Relaxed structures: Ta3Al5

In Ta3Al5, every Ta atom was replaced by Nb or Mo. Each began in the structure of Ta3Al5, and the atoms and the lattice relaxed within its symmetry.

Ta3Al5 (Cmmm), relaxed in PBEsol (VASP):
{"group": "Cmmm", "cell": {"a": 8.125, "b": 8.426, "c": 3.755}, "sites": [["Al", "2b", 0, 0.5, 0], ["Al", "4e", 0.25, 0.25, 0], ["Al", "4j", 0, 0.245, 0.5], ["Ta", "2a", 0, 0, 0], ["Ta", "4h", 0.2396, 0.5, 0.5]]}

Ta3Al5 (Cmmm), relaxed in LDA (GPAW):
{"group": "Cmmm", "cell": {"a": 8.062, "b": 8.364, "c": 3.723}, "sites": [["Al", "2b", 0, 0.5, 0], ["Al", "4e", 0.25, 0.25, 0], ["Al", "4j", 0, 0.2448, 0.5], ["Ta", "2a", 0, 0, 0], ["Ta", "4h", 0.2393, 0.5, 0.5]]}

Nb3Al5 (Cmmm), relaxed in PBEsol (VASP):
{"group": "Cmmm", "cell": {"a": 8.127, "b": 8.461, "c": 3.742}, "sites": [["Al", "2b", 0, 0.5, 0], ["Al", "4e", 0.25, 0.25, 0], ["Al", "4j", 0, 0.2432, 0.5], ["Nb", "2a", 0, 0, 0], ["Nb", "4h", 0.2357, 0.5, 0.5]]}

Nb3Al5 (Cmmm), relaxed in LDA (GPAW):
{"group": "Cmmm", "cell": {"a": 8.066, "b": 8.398, "c": 3.715}, "sites": [["Al", "2b", 0, 0.5, 0], ["Al", "4e", 0.25, 0.25, 0], ["Al", "4j", 0, 0.2431, 0.5], ["Nb", "2a", 0, 0, 0], ["Nb", "4h", 0.2357, 0.5, 0.5]]}

Mo3Al5 (Cmmm), relaxed in PBEsol (VASP):
{"group": "Cmmm", "cell": {"a": 8.087, "b": 8.336, "c": 3.531}, "sites": [["Al", "2b", 0, 0.5, 0], ["Al", "4e", 0.25, 0.25, 0], ["Al", "4j", 0, 0.24, 0.5], ["Mo", "2a", 0, 0, 0], ["Mo", "4h", 0.2291, 0.5, 0.5]]}

Mo3Al5 (Cmmm), relaxed in LDA (GPAW):
{"group": "Cmmm", "cell": {"a": 8.027, "b": 8.269, "c": 3.508}, "sites": [["Al", "2b", 0, 0.5, 0], ["Al", "4e", 0.25, 0.25, 0], ["Al", "4j", 0, 0.2398, 0.5], ["Mo", "2a", 0, 0, 0], ["Mo", "4h", 0.2289, 0.5, 0.5]]}

Mo3Al5 (Cmmm), held on the lattice of Ta3Al5, relaxed in r2SCAN (VASP):
{"group": "Cmmm", "cell": {"a": 8.106, "b": 8.389, "c": 3.806}, "sites": [["Al", "2b", 0, 0.5, 0], ["Al", "4e", 0.25, 0.25, 0], ["Al", "4j", 0, 0.2384, 0.5], ["Mo", "2a", 0, 0, 0], ["Mo", "4h", 0.2266, 0.5, 0.5]]}

Mo3Al5 (Cmmm), held on the lattice of Ta3Al5, relaxed in PBEsol (VASP):
{"group": "Cmmm", "cell": {"a": 8.125, "b": 8.426, "c": 3.755}, "sites": [["Al", "2b", 0, 0.5, 0], ["Al", "4e", 0.25, 0.25, 0], ["Al", "4j", 0, 0.2377, 0.5], ["Mo", "2a", 0, 0, 0], ["Mo", "4h", 0.2278, 0.5, 0.5]]}

Mo3Al5 (Cmmm), held on the lattice of Ta3Al5, relaxed in LDA (GPAW):
{"group": "Cmmm", "cell": {"a": 8.062, "b": 8.364, "c": 3.723}, "sites": [["Al", "2b", 0, 0.5, 0], ["Al", "4e", 0.25, 0.25, 0], ["Al", "4j", 0, 0.2375, 0.5], ["Mo", "2a", 0, 0, 0], ["Mo", "4h", 0.2277, 0.5, 0.5]]}
